Relaxed structures: TaNb2P3

The amount of Zr in TaNb2P3 was varied, by putting it in place of one Ta atom in cells of 36 and 24 atoms. In each cell the atoms and the lattice relaxed.

TaNb2P3 (Fdd2), relaxed in r2SCAN (VASP):
{"group": "Fdd2", "cell": {"a": 4.713, "b": 14.139, "c": 11.429}, "sites": [["Nb", "16b", 0.0001, 0.3333, 0.4997], ["P", "8a", 0, 0, 0.0824], ["P", "16b", 0.0003, 0.1666, 0.583], ["Ta", "8a", 0, 0, 0.5]]}

TaNb2P3 (Fdd2), relaxed in PBE (GPAW):
{"group": "Fdd2", "cell": {"a": 4.727, "b": 14.18, "c": 11.427}, "sites": [["Nb", "16b", 0.0004, 0.3333, 0.4999], ["P", "8a", 0, 0, 0.0826], ["P", "16b", 0.0003, 0.3333, 0.0827], ["Ta", "8a", 0, 0, 0.5001]]}

TaNb2P3 (Fdd2), relaxed in rev-vdW-DF2 (CP2K):
{"group": "Fdd2", "cell": {"a": 4.724, "b": 14.172, "c": 11.415}, "sites": [["Nb", "16b", 0.0002, 0.3332, 0.4999], ["P", "8a", 0, 0, 0.0822], ["P", "16b", 0.0004, 0.1665, 0.5829], ["Ta", "8a", 0, 0, 0.5001]]}

Zr substituting for Ta in TaNb2P3 (Fdd2), 16.7% Zr, relaxed in r2SCAN (VASP):
36
Lattice="0.009 7.0866 -5.7445 0.009 7.0866 5.7445 7.0864 0.009 -5.7445" pbc="T T T"
P 5.937 8.299 -9.545
Nb 5.915 5.911 -8.601
P 7.09 4.738 -6.696
P 4.733 7.093 -6.694
P 7.094 9.454 -6.695
Nb 4.729 4.742 -5.738
Ta 2.383 7.089 -5.74
Ta 7.083 7.096 -5.74
Nb 4.737 9.443 -5.738
P 3.546 3.536 -3.826
P 1.179 5.904 -3.833
P 5.906 5.92 -3.818
P 3.56 8.266 -3.818
P 1.195 10.631 -3.818
P 5.92 10.649 -3.826
P 3.539 12.973 -3.801
Nb 3.542 1.188 -2.857
Ta 1.186 3.545 -2.87
Ta 5.914 3.55 -2.87
Nb 3.537 5.898 -2.879
Nb 1.191 8.273 -2.868
Nb 5.929 8.287 -2.879
Ta 3.553 10.635 -2.87
P 2.368 2.361 -0.951
P 4.724 4.681 -0.97
P 2.321 7.082 -0.962
P 4.742 9.504 -0.97
P 2.381 11.818 -0.951
Nb 0.012 2.37 0.006
Nb 2.359 4.719 0.006
Zr 4.733 7.093 -0.006
Nb 2.374 9.453 -0.004
Nb 0.015 11.81 -0.004
P 1.201 8.272 1.912
Nb 1.189 5.904 2.877
P 0.059 7.094 4.782

Zr substituting for Ta in TaNb2P3 (Fdd2), 16.7% Zr, relaxed in PBE (GPAW):
36
Lattice="0.0091 7.1063 -5.7392 0.0091 7.1063 5.7392 7.1063 0.0091 -5.7392" pbc="T T T"
P 5.953 8.316 -9.537
Nb 5.93 5.927 -8.594
P 7.107 4.749 -6.686
P 4.747 7.112 -6.688
P 7.118 9.483 -6.687
Nb 4.741 4.756 -5.734
Ta 2.389 7.109 -5.736
Ta 7.104 7.116 -5.736
Nb 4.752 9.469 -5.734
Nb 7.12 11.853 -5.747
P 3.556 3.546 -3.825
P 1.179 5.923 -3.827
P 5.92 5.938 -3.81
P 3.573 8.287 -3.81
P 1.198 10.661 -3.816
P 5.937 10.679 -3.825
P 3.549 13.015 -3.798
Nb 3.555 1.191 -2.855
Ta 1.189 3.555 -2.869
Ta 5.929 3.56 -2.869
Nb 3.545 5.913 -2.878
Nb 1.196 8.296 -2.867
Nb 5.948 8.312 -2.878
Ta 3.564 10.665 -2.869
P 4.734 4.699 -0.964
P 2.334 7.102 -0.962
P 4.759 9.526 -0.964
P 2.377 2.37 -0.947
P 2.385 11.849 -0.948
Nb 0.012 2.375 0.004
Nb 2.366 4.735 0.004
Zr 4.747 7.112 -0.007
Nb 2.382 9.479 -0.008
P 1.208 8.293 1.912
Nb 1.191 5.92 2.873
P 0.053 7.114 4.777

Zr substituting for Ta in TaNb2P3 (Fdd2), 16.7% Zr, relaxed in rev-vdW-DF2 (CP2K):
36
Lattice="0.0073 7.1026 -5.7348 0.0073 7.1026 5.7348 7.1025 0.0073 -5.7348" pbc="T T T"
P 5.945 8.314 -9.53
Nb 5.926 5.924 -8.588
P 7.105 4.747 -6.683
P 4.742 7.107 -6.679
P 7.109 9.473 -6.683
Nb 4.738 4.751 -5.73
Ta 2.387 7.104 -5.731
Ta 7.098 7.111 -5.732
Nb 4.746 9.464 -5.73
P 3.553 3.543 -3.819
P 1.18 5.917 -3.826
P 5.919 5.93 -3.808
P 3.566 8.285 -3.808
P 1.195 10.655 -3.809
P 5.931 10.672 -3.819
P 3.547 13.003 -3.795
Nb 3.552 1.188 -2.853
Ta 1.187 3.553 -2.866
Ta 5.925 3.556 -2.867
Nb 3.543 5.911 -2.874
Nb 1.192 8.29 -2.864
Nb 5.941 8.304 -2.874
Ta 3.559 10.658 -2.867
P 4.734 4.696 -0.967
P 2.328 7.097 -0.958
P 4.751 9.519 -0.967
P 2.372 2.365 -0.948
P 2.383 11.844 -0.949
Nb 0.01 2.375 0.004
Nb 2.365 4.73 0.004
Zr 4.742 7.107 -0.007
Nb 2.378 9.474 -0.007
Nb 0.012 11.837 -0.007
P 1.202 8.291 1.909
Nb 1.19 5.918 2.87
P 0.054 7.111 4.777

Zr substituting for Ta in TaNb2P3 (Fdd2), 25% Zr, relaxed in r2SCAN (VASP):
24
Lattice="-2.366 -0.0055 -5.7551 2.3536 -7.0919 -0.0017 -7.0995 -0.0115 5.7558" pbc="T T T"
P -1.163 -5.895 -3.799
P -1.198 -1.174 -3.831
Nb -3.571 -5.917 -2.869
Ta -1.19 -3.54 -2.883
Nb -3.558 -1.208 -2.87
P -4.742 -4.747 -0.955
P -0.002 -4.68 -0.972
P -7.103 -2.377 -0.951
P -2.375 -2.413 -0.973
P -4.78 -0.017 -0.968
Zr -0.012 -7.091 0.004
Nb -7.1 -4.737 0.01
Nb -2.374 -4.745 -0.007
Nb -4.744 -2.385 0.009
Nb -0.004 -2.35 -0.004
Ta -7.1 -0.016 0.003
P -3.548 -5.923 1.913
P -5.916 -3.556 1.929
P -1.196 -3.551 1.916
P -3.579 -1.219 1.947
Nb -5.909 -5.908 2.878
Ta -3.557 -3.566 2.889
Nb -5.923 -1.196 2.881
P -4.699 -7.096 4.786

Zr substituting for Ta in TaNb2P3 (Fdd2), 25% Zr, relaxed in PBE (GPAW):
24
Lattice="-2.3715 -0.0065 -5.7493 2.3579 -7.1087 -0.0024 -7.1176 -0.0126 5.7505" pbc="T T T"
P -1.167 -5.915 -3.795
P -1.204 -1.176 -3.824
Nb -3.578 -5.933 -2.868
Ta -1.193 -3.55 -2.882
Nb -3.569 -1.212 -2.868
P -4.752 -4.756 -0.951
P 0 -4.697 -0.966
P -2.384 -2.415 -0.966
P -4.786 -0.019 -0.966
P -7.123 -2.387 -0.948
Zr -0.013 -7.109 0.003
Nb -7.118 -4.753 0.009
Nb -2.379 -4.758 -0.009
Nb -4.757 -2.389 0.007
Nb -0.005 -2.357 -0.005
Ta -7.117 -0.018 0.003
P -3.556 -5.94 1.914
P -5.934 -3.565 1.923
P -1.198 -3.56 1.912
P -3.589 -1.216 1.945
Nb -5.924 -5.922 2.873
Ta -3.567 -3.574 2.884
Nb -5.94 -1.201 2.877
P -4.719 -7.113 4.782

Zr substituting for Ta in TaNb2P3 (Fdd2), 25% Zr, relaxed in rev-vdW-DF2 (CP2K):
24
Lattice="-2.37 -0.0071 -5.7454 2.3548 -7.1045 -0.0026 -7.114 -0.0145 5.747" pbc="T T T"
P -1.171 -5.908 -3.793
P -1.2 -1.178 -3.824
Nb -3.579 -5.932 -2.867
Ta -1.193 -3.548 -2.88
Nb -3.566 -1.21 -2.866
P -4.754 -4.758 -0.951
P -0.004 -4.695 -0.969
P -2.381 -2.414 -0.969
P -4.786 -0.021 -0.962
P -7.117 -2.385 -0.949
Zr -0.015 -7.106 0.003
Nb -7.117 -4.751 0.009
Nb -2.38 -4.756 -0.009
Nb -4.753 -2.391 0.007
Nb -0.006 -2.356 -0.005
Ta -7.113 -0.02 0.003
P -3.559 -5.934 1.91
P -5.931 -3.565 1.925
P -1.199 -3.558 1.914
P -3.585 -1.221 1.943
Nb -5.923 -5.922 2.873
Ta -3.566 -3.574 2.883
Nb -5.936 -1.2 2.875
P -4.716 -7.11 4.782
